In3Al2NP4 (R3m)

In3Al2NP4 was modelled from In3Al2NAs4 (R3m; itself made from InAs by substitution) by replacing As by P.

Method
PBEsol: plane-wave DFT (VASP), gave the structure
PET-OMat-S: machine-learned potential, relaxed for itself

Computing times, on virtual CPUs of a shared server
Method | k-points | One run
PBEsol (VASP) | 8×8×8 | 5 min on 2 CPUs
PET-OMat-S | n/a | under 1 s on 1 CPU
One run is the wall time to compute the 10-atom cell from scratch, at fixed geometry with those k-points, plus any analysis of its bands, orbitals and charges, which differs between methods.

The formation energy's elemental references include orthorhombic P.

Structure
The crystal is trigonal (R3m). Its primitive cell in fractional coordinates:
a, b, c = 3.911, 3.911, 16.23 Å; α, β, γ = 96.92°, 96.92°, 60°
N 0.4019 0.4019 0.2057
Al 0.149 0.149 0.4471
Al 0.5474 0.5474 0.6423
P 0.0026 0.0026 0.0078
P 0.8001 0.8001 0.4002
P 0.1983 0.1983 0.5948
P 0.5962 0.5962 0.7886
In 0.357 0.357 0.0711
In 0.747 0.747 0.2409
In 0.9505 0.9505 0.8515

Al has 4 P at 2.35 to 2.38 Å.

Properties
Method | Formation energy (eV/atom) | Volume per atom (Å³) | Bulk modulus (GPa)
PBEsol | −0.225 | 21.30 | n/a
PET-OMat-S | −0.251 | 22.00 | 74

It has no band gap in PBEsol.

Stability
At 0 K, PET-OMat-S finds no imaginary vibration in a supercell of 40 atoms.